Relaxed structures: ZrTi2SnS8

One point defect at a time was put into ZrTi2SnS8: Sn-on-S antisite (site 1 of 8); Ti vacancy (site 2 of 2). The perfect cell has 36 atoms. Its lattice was held, and the atoms relaxed.

A neutral Sn-on-S antisite (site 1 of 8) in ZrTi2SnS8 (P3m1), 36-atom cell, spin-polarized, relaxed in r2SCAN+D3(BJ):
{"group": "P31m", "cell": {"a": 6.143, "c": 23.439}, "sites": [["S", "1a", 0, 0, 0.8708], ["S", "2b", "1/3", "2/3", 0.3729], ["S", "2b", "1/3", "2/3", 0.8708], ["S", "3c", 0, 0.3015, 0.258], ["S", "3c", 0, 0.328, 0.4978], ["S", "3c", 0, 0.333, 0.0017], ["S", "3c", 0, 0.3333, 0.7428], ["S", "3c", 0, 0.6621, 0.6159], ["S", "3c", 0, 0.6662, 0.1295], ["Sn", "1a", 0, 0, 0.4283], ["Sn", "3c", 0, 0.6667, 0.8068], ["Ti", "1a", 0, 0, 0.566], ["Ti", "2b", "1/3", "2/3", 0.5579], ["Ti", "3c", 0, 0.6122, 0.3093], ["Zr", "1a", 0, 0, 0.0657], ["Zr", "2b", "1/3", "2/3", 0.0654]]}

A neutral Sn-on-S antisite (site 1 of 8) in ZrTi2SnS8 (P3m1), 36-atom cell, spin-polarized, relaxed in rVV10:
{"group": "P31m", "cell": {"a": 6.221, "c": 23.399}, "sites": [["S", "1a", 0, 0, 0.8732], ["S", "2b", "1/3", "2/3", 0.3723], ["S", "2b", "1/3", "2/3", 0.8732], ["S", "3c", 0, 0.3, 0.2562], ["S", "3c", 0, 0.3299, 0.4988], ["S", "3c", 0, 0.333, 0.0002], ["S", "3c", 0, 0.3332, 0.7418], ["S", "3c", 0, 0.662, 0.618], ["S", "3c", 0, 0.6662, 0.1293], ["Sn", "1a", 0, 0, 0.4267], ["Sn", "3c", 0, 0.6667, 0.8076], ["Ti", "1a", 0, 0, 0.5677], ["Ti", "2b", "1/3", "2/3", 0.5595], ["Ti", "3c", 0, 0.6102, 0.3077], ["Zr", "1a", 0, 0, 0.0649], ["Zr", "2b", "1/3", "2/3", 0.0646]]}

A neutral Ti vacancy (site 2 of 2) in ZrTi2SnS8 (P3m1), 36-atom cell, relaxed in r2SCAN+D3(BJ) (doubtful: the cells may differ in a second way, such as a distortion that only some of them made, so their differences needn't come from the stated change):
35
Lattice="5.3199 -3.0714 0 5.3199 3.0714 0 0 0 23.4394" pbc="T T T"
S 6.008 -1.435 0.043
S 4.235 1.637 0.042
S 7.782 1.637 0.044
Zr 4.234 -0.41 1.541
Zr 7.781 -0.41 1.541
Zr 6.008 2.661 1.54
S 2.46 0.614 3.039
S 6.007 0.614 3.039
S 9.554 0.614 3.039
S 5.828 -1.327 6.066
S 4.057 1.746 6.065
S 7.61 1.74 6.07
Ti 2.26 0.737 7.39
Ti 5.808 0.732 7.402
Ti 9.353 0.73 7.444
S 5.825 2.771 8.748
S 4.066 -0.296 8.765
S 7.604 -0.313 8.77
S 2.094 -1.111 11.425
S 5.338 -1.193 12.215
S 4.31 1.898 12.355
Ti 3.18 -0.14 13.104
Ti 6.357 0.73 13.108
S 6.57 -1.585 13.836
S 4.52 1.533 14.387
S 7.963 1.457 14.684
S 4.343 -0.468 17.463
S 7.87 -0.503 17.469
S 6.084 2.6 17.462
Sn 7.869 1.569 18.936
Sn 6.099 -1.503 18.981
Sn 4.325 1.568 18.983
S 2.549 0.529 20.47
S 6.109 0.553 20.469
S 9.63 0.555 20.465

A neutral Ti vacancy (site 2 of 2) in ZrTi2SnS8 (P3m1), 36-atom cell, relaxed in rVV10 (doubtful: the cells may differ in a second way, such as a distortion that only some of them made, so their differences needn't come from the stated change):
35
Lattice="5.3877 -3.1106 0 5.3877 3.1106 0 0 0 23.3987" pbc="T T T"
S 6.092 -1.449 0.025
S 4.296 1.661 0.025
S 7.888 1.661 0.027
Zr 4.295 -0.412 1.536
Zr 7.887 -0.412 1.536
Zr 6.091 2.699 1.536
S 2.499 0.626 3.047
S 6.09 0.626 3.047
S 9.682 0.625 3.049
S 5.919 -1.338 6.039
S 4.125 1.777 6.044
S 7.736 1.753 6.055
Ti 2.256 0.725 7.322
Ti 5.846 0.736 7.37
Ti 9.438 0.719 7.528
S 0.536 -0.307 8.75
S 4.142 -0.299 8.778
S 7.714 -0.334 8.789
S 2.108 -1.136 11.394
S 5.396 -1.208 12.18
S 4.354 1.914 12.31
Ti 3.21 -0.148 13.08
Ti 6.425 0.736 13.095
S 6.649 -1.601 13.831
S 4.57 1.556 14.379
S 8.049 1.481 14.682
S 4.404 -0.466 17.384
S 7.97 -0.513 17.39
S 6.158 2.641 17.382
Sn 6.177 -1.517 18.945
Sn 4.38 1.592 18.947
Sn 7.969 1.594 18.886
S 2.582 0.536 20.467
S 6.191 0.568 20.466
S 9.749 0.57 20.461
